Relaxed structures: Rh2Al5

One point defect at a time was put into Rh2Al5: Al vacancy (next to 4 Al and 3 Rh); Al vacancy (next to 8 Al and 4 Rh); Rh vacancy (9-fold site). The perfect cell has 28 atoms. Its lattice was held, and the atoms relaxed.

Rh2Al5 (P63/mmc), relaxed in PBEsol:
{"group": "P6_3/mmc", "cell": {"a": 7.878, "c": 7.83}, "sites": [["Al", "2a", 0, 0, 0], ["Al", "6h", 0.0588, 0.5294, 0.75], ["Al", "12k", 0.1927, 0.3854, 0.0584], ["Rh", "2c", "1/3", "2/3", 0.25], ["Rh", "6h", 0.1289, 0.2578, 0.75]]}

A neutral Al vacancy (next to 4 Al and 3 Rh) in Rh2Al5 (P63/mmc), 28-atom cell, relaxed in PBEsol:
{"group": "Amm2", "cell": {"a": 7.83, "b": 7.878, "c": 13.645}, "sites": [["Al", "2b", 0.5, 0, 0.4695], ["Al", "4c", 0.1909, 0, 0.1912], ["Al", "4c", 0.2518, 0, 0.9992], ["Al", "4c", 0.3082, 0, 0.8075], ["Al", "4d", 0, 0.2012, 0.7303], ["Al", "4e", 0.5, 0.2046, 0.2652], ["Al", "8f", 0.1823, 0.2061, 0.4087], ["Al", "8f", 0.3011, 0.2085, 0.5982], ["Rh", "2a", 0, 0, 0.3289], ["Rh", "2a", 0, 0, 0.8693], ["Rh", "2b", 0.5, 0, 0.1285], ["Rh", "2b", 0.5, 0, 0.6653], ["Rh", "4d", 0, 0.1839, 0.0615], ["Rh", "4e", 0.5, 0.1938, 0.9361]]}

A neutral Al vacancy (next to 8 Al and 4 Rh) in Rh2Al5 (P63/mmc), 28-atom cell, relaxed in PBEsol:
27
Lattice="0 0 7.8298 7.8781 0 0 -3.939 6.8226 0" pbc="T T T"
Al 2.196 1.41 0.431
Al 5.682 1.41 0.431
Al 3.939 4.253 0.474
Rh 3.939 2.287 1.924
Al -1.543 3.623 1.929
Al 1.543 3.623 1.929
Al 0 6.45 1.861
Rh 0 1.695 2.033
Rh -2.421 5.928 1.971
Rh 2.421 5.928 1.971
Al 2.291 1.298 3.432
Al 5.587 1.298 3.432
Al 3.939 4.158 3.47
Al 3.939 6.787 3.918
Al 0 2.573 4.429
Al -1.635 5.47 4.386
Al 1.635 5.47 4.386
Rh 1.552 0.835 5.834
Rh 6.326 0.835 5.834
Al 3.939 0.402 5.873
Rh 0 4.474 5.899
Rh 3.939 5.071 5.871
Al 2.285 3.197 5.959
Al 5.593 3.197 5.959
Al -1.656 5.546 7.37
Al 1.656 5.546 7.37
Al 0 0.122 7.788

A neutral Rh vacancy (9-fold site) in Rh2Al5 (P63/mmc), 28-atom cell, relaxed in PBEsol:
{"group": "P-6m2", "cell": {"a": 7.878, "c": 7.83}, "sites": [["Al", "2g", 0, 0, 0.2486], ["Al", "3j", 0.534, 0.068, 0], ["Al", "3k", 0.0608, 0.5304, 0.5], ["Al", "6n", 0.205, 0.4101, 0.1879], ["Al", "6n", 0.3816, 0.1908, 0.3098], ["Rh", "1f", "2/3", "1/3", 0.5], ["Rh", "3j", 0.2586, 0.1293, 0], ["Rh", "3k", 0.1291, 0.2583, 0.5]]}
